Relaxed structures: Ga3AlP4

Biaxial strain was applied to Ga3AlP4 in the (001) plane. Positive strain is tensile. The atoms and the rest of the lattice relaxed, so that the only stress is the imposed one.

Ga3AlP4 (Amm2), relaxed in PBEsol (VASP):
{"group": "Amm2", "cell": {"a": 3.852, "b": 7.702, "c": 10.886}, "sites": [["Al", "2a", 0, 0, 0.9998], ["Ga", "2a", 0, 0, 0.5002], ["Ga", "4e", 0.5, 0.25, 0.75], ["P", "2b", 0.5, 0, 0.3751], ["P", "2b", 0.5, 0, 0.8747], ["P", "4d", 0, 0.2498, 0.6251]]}

Ga3AlP4 (Amm2), -1.5% biaxial strain in the (001) plane, relaxed in PBEsol (VASP):
{"group": "Amm2", "cell": {"a": 3.794, "b": 7.586, "c": 11.036}, "sites": [["Al", "2a", 0, 0, 0.9997], ["Ga", "2a", 0, 0, 0.5002], ["Ga", "4e", 0.5, 0.25, 0.25], ["P", "2b", 0.5, 0, 0.3751], ["P", "2b", 0.5, 0, 0.8745], ["P", "4d", 0, 0.2499, 0.6252]]}

Ga3AlP4 (Amm2), -0.75% biaxial strain in the (001) plane, relaxed in PBEsol (VASP):
{"group": "Amm2", "cell": {"a": 3.823, "b": 7.644, "c": 10.962}, "sites": [["Al", "2a", 0, 0, 0.9997], ["Ga", "2a", 0, 0, 0.5002], ["Ga", "4e", 0.5, 0.25, 0.25], ["P", "2b", 0.5, 0, 0.3751], ["P", "2b", 0.5, 0, 0.8746], ["P", "4d", 0, 0.2499, 0.6252]]}

Ga3AlP4 (Amm2), +0.75% biaxial strain in the (001) plane, relaxed in PBEsol (VASP):
{"group": "Amm2", "cell": {"a": 3.88, "b": 7.759, "c": 10.81}, "sites": [["Al", "2a", 0, 0, 0.9998], ["Ga", "2a", 0, 0, 0.5001], ["Ga", "4e", 0.5, 0.2499, 0.75], ["P", "2b", 0.5, 0, 0.3751], ["P", "2b", 0.5, 0, 0.8748], ["P", "4d", 0, 0.2498, 0.6251]]}

Ga3AlP4 (Amm2), +1.5% biaxial strain in the (001) plane, relaxed in PBEsol (VASP):
{"group": "Amm2", "cell": {"a": 3.909, "b": 7.817, "c": 10.732}, "sites": [["Al", "2a", 0, 0, 0.9998], ["Ga", "2a", 0, 0, 0.5001], ["Ga", "4e", 0.5, 0.2499, 0.75], ["P", "2b", 0.5, 0, 0.375], ["P", "2b", 0.5, 0, 0.875], ["P", "4d", 0, 0.2497, 0.625]]}

Ga3AlP4 (Amm2), +1.5% biaxial strain in the (001) plane, other dimensions held, relaxed in PBEsol (VASP):
{"group": "Amm2", "cell": {"a": 3.909, "b": 7.817, "c": 10.885}, "sites": [["Al", "2a", 0, 0, 0.9998], ["Ga", "2a", 0, 0, 0.5002], ["Ga", "4e", 0.5, 0.2499, 0.75], ["P", "2b", 0.5, 0, 0.3751], ["P", "2b", 0.5, 0, 0.8749], ["P", "4d", 0, 0.2498, 0.6251]]}
